Relaxed structures: Cd4Se3S

One point defect at a time was put into Cd4Se3S: Se vacancy; Se-on-S antisite. The perfect cell has 32 atoms. Its lattice was held, and the atoms relaxed.

Cd4Se3S (Pm-3m), relaxed in r2SCAN (VASP):
{"group": "Pm-3m", "cell": {"a": 5.637}, "sites": [["Cd", "1b", 0.5, 0.5, 0.5], ["Cd", "3d", 0, 0, 0.5], ["S", "1a", 0, 0, 0], ["Se", "3c", 0, 0.5, 0.5]]}

A neutral Se vacancy in Cd4Se3S (Pm-3m), 32-atom cell, relaxed in r2SCAN (VASP):
{"group": "I4/mmm", "cell": {"a": 11.273, "c": 11.273}, "sites": [["Cd", "4d", 0, 0.5, 0.25], ["Cd", "4e", 0, 0, 0.2439], ["Cd", "8f", 0.25, 0.25, 0.25], ["Cd", "8i", 0, 0.2503, 0], ["Cd", "8j", 0, 0.2558, 0.5], ["S", "8h", 0.2442, 0.2442, 0.5], ["Se", "2a", 0, 0, 0], ["Se", "4c", 0, 0.5, 0], ["Se", "16n", 0, 0.246, 0.2539]]}

A neutral Se vacancy in Cd4Se3S (Pm-3m), 32-atom cell, relaxed in PBE (GPAW):
{"group": "I4/mmm", "cell": {"a": 11.342, "c": 11.342}, "sites": [["Cd", "4d", 0, 0.5, 0.25], ["Cd", "4e", 0, 0, 0.2423], ["Cd", "8f", 0.25, 0.25, 0.25], ["Cd", "8i", 0, 0.2507, 0], ["Cd", "8j", 0, 0.2564, 0.5], ["S", "8h", 0.2359, 0.2359, 0.5], ["Se", "2a", 0, 0, 0], ["Se", "4c", 0, 0.5, 0], ["Se", "16n", 0, 0.2461, 0.2497]]}

A neutral Se-on-S antisite in Cd4Se3S (Pm-3m), 32-atom cell, relaxed in r2SCAN (VASP):
{"group": "Im-3m", "cell": {"a": 11.273}, "sites": [["Cd", "8c", 0.25, 0.25, 0.25], ["Cd", "12d", 0, 0.25, 0.5], ["Cd", "12e", 0, 0, 0.2551], ["S", "6b", 0, 0, 0.5], ["Se", "2a", 0, 0, 0], ["Se", "24h", 0, 0.2507, 0.2507]]}

A neutral Se-on-S antisite in Cd4Se3S (Pm-3m), 32-atom cell, relaxed in PBE (GPAW):
{"group": "Im-3m", "cell": {"a": 11.342}, "sites": [["Cd", "8c", 0.25, 0.25, 0.25], ["Cd", "12d", 0, 0.25, 0.5], ["Cd", "12e", 0, 0, 0.2555], ["S", "6b", 0, 0, 0.5], ["Se", "2a", 0, 0, 0], ["Se", "24h", 0, 0.2507, 0.2507]]}
